Relaxed structures: AlB2

In AlB2, every B atom was replaced by C or P. Each began in the structure of AlB2, and the atoms and the lattice relaxed within its symmetry.

AlB2 (P6/mmm), relaxed in PBE (VASP):
{"group": "P6/mmm", "cell": {"a": 3.009, "c": 3.285}, "sites": [["Al", "1a", 0, 0, 0], ["B", "2d", "1/3", "2/3", 0.5]]}

AlB2 (P6/mmm), relaxed in vdW-DF-C09 (SIESTA):
{"group": "P6/mmm", "cell": {"a": 3.019, "c": 3.283}, "sites": [["Al", "1a", 0, 0, 0], ["B", "2d", "1/3", "2/3", 0.5]]}

AlP2 (P6/mmm), unstable to distortion according to a learned potential, relaxed in PBE (VASP):
{"group": "P6/mmm", "cell": {"a": 4.091, "c": 3.276}, "sites": [["Al", "1a", 0, 0, 0], ["P", "2d", "1/3", "2/3", 0.5]]}

AlP2 (P6/mmm), unstable to distortion according to a learned potential, relaxed in PBEsol (GPAW):
{"group": "P6/mmm", "cell": {"a": 4.063, "c": 3.214}, "sites": [["Al", "1a", 0, 0, 0], ["P", "2d", "1/3", "2/3", 0.5]]}

AlC2 (P6/mmm), held on the lattice of AlB2, relaxed in PBE (VASP):
{"group": "P6/mmm", "cell": {"a": 3.009, "c": 3.285}, "sites": [["Al", "1a", 0, 0, 0], ["C", "2d", "1/3", "2/3", 0.5]]}

AlC2 (P6/mmm), held on the lattice of AlB2, relaxed in vdW-DF-C09 (SIESTA):
{"group": "P6/mmm", "cell": {"a": 3.019, "c": 3.283}, "sites": [["Al", "1a", 0, 0, 0], ["C", "2d", "1/3", "2/3", 0.5]]}
